Sr2IrGa2 (C2/m)

The starting structure is a calculated one from the Alexandria database (agm003391710).

How was it computed?
Structure relaxed by PBEsol in a DFT program. Also run on that structure: the hybrid HSE06. Relaxed separately: the machine-learned potential PET-OMat-S and r2SCAN.

Computing times, on virtual CPUs of a shared AMD EPYC server
Method | k-points | One run
PBEsol | 8×8×3 | 82 s on 1 CPU
r2SCAN | 8×8×3 | 70 s on 1 CPU
HSE06 | 8×8×3 | 97 s on 8 CPUs
HISS | 8×8×3 | 95 s on 8 CPUs
PET-OMat-S | n/a | under 1 s on 1 CPU
One run is the wall time to compute the 10-atom cell from scratch, at fixed geometry with those k-points, plus any analysis of its bands, orbitals and charges, which differs between methods.

HSE06 tends to make a metal's bands too wide and its moments too large, so a GGA is often nearer to measurement. The density of states is a broadened average over interpolated bands, and can be 20% or more from the value at the Fermi level itself.

What does the calculation predict?
Property | Method and value
Formation energy (eV/atom) | PBEsol gives −0.463, PET-OMat-S gives −0.475, r2SCAN gives −0.543
Volume per atom (Å³) | PBEsol gives 24.83, PET-OMat-S gives 26.31, r2SCAN gives 25.65
Bulk modulus (GPa) | PBEsol gives 48, PET-OMat-S gives 39, r2SCAN gives 47
Density of states at E_F (states/eV per atom) | PBEsol gives 0.62, HSE06 gives 0.50, r2SCAN gives 0.60
Shear modulus (GPa) | PBEsol gives 19, PET-OMat-S gives 16, r2SCAN gives 17
Debye temperature from elasticity (K) | PBEsol gives 190, PET-OMat-S gives 175, r2SCAN gives 185
Highest phonon at Γ (cm⁻¹) | PBEsol gives 204, PET-OMat-S gives 191, r2SCAN gives 200

It has no band gap in PBEsol. It has none in HSE06 or HISS either.

What is known of its stability?
At 0 K, PBEsol finds no imaginary vibration at the zone centre.

Where are the atoms?
data_Sr2IrGa2
_symmetry_space_group_name_H-M 'C2/m'
_symmetry_Int_Tables_number 12
_cell_length_a 11.515
_cell_length_b 4.344
_cell_length_c 11.127
_cell_angle_alpha 90
_cell_angle_beta 116.86
_cell_angle_gamma 90
loop_
_atom_site_label
_atom_site_fract_x
_atom_site_fract_y
_atom_site_fract_z
Ga1 0.6876 0 0.0578
Ga2 0.5012 0 0.3794
Sr1 0.005 0 0.1623
Sr2 0.1965 0 0.6191
Ir1 0.293 0 0.1629